Relaxed structures: Cs2PdTe2

One point defect at a time was put into Cs2PdTe2: Pd vacancy; Te vacancy. The perfect cell has 30 atoms. Its lattice was held, and the atoms relaxed.

Cs2PdTe2 (Pbam), relaxed in r2SCAN:
{"group": "Pbam", "cell": {"a": 7.002, "b": 13.426, "c": 4.098}, "sites": [["Cs", "4g", 0.1166, 0.3503, 0], ["Pd", "2a", 0, 0, 0], ["Te", "4h", 0.1486, 0.1017, 0.5]]}

A neutral Pd vacancy in Cs2PdTe2 (Pbam), 30-atom cell, relaxed in r2SCAN:
{"group": "P-1", "cell": {"a": 8.113, "b": 10.78, "c": 13.426, "alpha": 90.0, "beta": 90.0, "gamma": 100.17}, "sites": [["Cs", "2i", 0.0771, 0.961, 0.3485], ["Cs", "2i", 0.0784, 0.4619, 0.15], ["Cs", "2i", 0.222, 0.8846, 0.8658], ["Cs", "2i", 0.2588, 0.3724, 0.6494], ["Cs", "2i", 0.4079, 0.7967, 0.1479], ["Cs", "2i", 0.4168, 0.292, 0.3469], ["Pd", "1g", 0, 0.5, 0.5], ["Pd", "2i", 0.3325, 0.8341, 0.4985], ["Pd", "2i", 0.3393, 0.3399, 0.9985], ["Te", "2i", 0.0665, 0.7176, 0.6009], ["Te", "2i", 0.0773, 0.2147, 0.9043], ["Te", "2i", 0.2621, 0.6187, 0.396], ["Te", "2i", 0.2679, 0.1224, 0.0922], ["Te", "2i", 0.3936, 0.5556, 0.8975], ["Te", "2i", 0.4037, 0.0467, 0.6047]]}

A neutral Pd vacancy in Cs2PdTe2 (Pbam), 30-atom cell, relaxed in PBEsol (doubtful: it relaxed to a cell whose proportions differ from the given one's by over 8%):
{"group": "P-1", "cell": {"a": 7.956, "b": 10.632, "c": 13.136, "alpha": 90.0, "beta": 90.0, "gamma": 99.23}, "sites": [["Cs", "2i", 0.0737, 0.4646, 0.1499], ["Cs", "2i", 0.074, 0.9624, 0.3485], ["Cs", "2i", 0.2269, 0.8824, 0.8656], ["Cs", "2i", 0.2609, 0.3704, 0.651], ["Cs", "2i", 0.4078, 0.7973, 0.1483], ["Cs", "2i", 0.4127, 0.2928, 0.345], ["Pd", "1g", 0, 0.5, 0.5], ["Pd", "2i", 0.3332, 0.8338, 0.4984], ["Pd", "2i", 0.3355, 0.3384, 0.9987], ["Te", "2i", 0.0692, 0.7165, 0.6029], ["Te", "2i", 0.0729, 0.2098, 0.9038], ["Te", "2i", 0.2604, 0.6193, 0.3942], ["Te", "2i", 0.261, 0.1188, 0.0928], ["Te", "2i", 0.3962, 0.555, 0.8971], ["Te", "2i", 0.4055, 0.0454, 0.6066]]}

A neutral Te vacancy in Cs2PdTe2 (Pbam), 30-atom cell, relaxed in r2SCAN:
29
Lattice="-7.0019 0 -4.0982 7.0019 0 -8.1964 0 -13.4262 0" pbc="T T T"
Te 2.446 -5.381 -10.238
Te -0.992 -1.27 -10.231
Cs -2.703 -11.458 -8.176
Cs 4.316 -11.485 -8.218
Cs 0.814 -8.687 -8.159
Pd -3.467 -6.734 -8.204
Pd 3.52 -6.748 -8.202
Cs -0.832 -4.622 -8.192
Cs 6.136 -4.617 -8.185
Cs 2.671 -2.024 -8.154
Pd -0.028 -0.053 -8.136
Te 1.104 -12.009 -6.183
Te 4.587 -8.106 -6.154
Te -4.545 -5.38 -6.164
Te 2.485 -5.369 -6.153
Te -2.426 -8.073 -6.145
Te -1.042 -1.37 -6.051
Cs -2.623 -11.422 -4.162
Pd 0.044 -13.372 -4.081
Cs 0.855 -8.765 -4.093
Cs -6.208 -8.675 -4.148
Pd -3.511 -6.736 -4.102
Cs -0.815 -4.744 -4.096
Cs -4.426 -2.059 -4.141
Cs 2.723 -1.973 -4.102
Te -2.52 -8.154 -2.063
Te -1.136 -1.319 -2.123
Te 1.099 -12 -1.985
Pd -0.052 -0.038 -0.035

A neutral Te vacancy in Cs2PdTe2 (Pbam), 30-atom cell, relaxed in PBEsol (doubtful: it relaxed to a cell whose proportions differ from the given one's by over 8%):
29
Lattice="-6.8354 0 -4.0717 6.8354 0 -8.1435 0 -13.1364 0" pbc="T T T"
Te 2.402 -5.242 -10.17
Te -0.971 -1.27 -10.166
Cs 4.189 -11.232 -8.165
Pd -3.387 -6.592 -8.151
Pd 6.79 -0.032 -8.165
Cs -2.664 -11.211 -8.12
Cs 0.765 -8.504 -8.108
Pd 3.436 -6.603 -8.148
Cs -0.785 -4.519 -8.139
Cs 6.018 -4.512 -8.131
Cs 2.635 -1.984 -8.102
Pd -0.019 -0.045 -8.1
Te 1.063 -11.734 -6.148
Te 4.46 -7.954 -6.114
Te -2.384 -7.921 -6.103
Te -4.425 -5.243 -6.125
Te 2.436 -5.235 -6.113
Te -0.998 -1.347 -6.019
Pd 0.048 -13.074 -4.056
Cs -2.598 -11.169 -4.13
Cs 0.804 -8.583 -4.067
Cs -6.09 -8.489 -4.122
Pd -3.429 -6.587 -4.074
Cs -0.769 -4.637 -4.072
Cs -4.291 -2.015 -4.114
Cs 2.684 -1.946 -4.076
Te -1.087 -1.3 -2.105
Te 1.054 -11.724 -1.97
Te -2.472 -7.994 -2.05
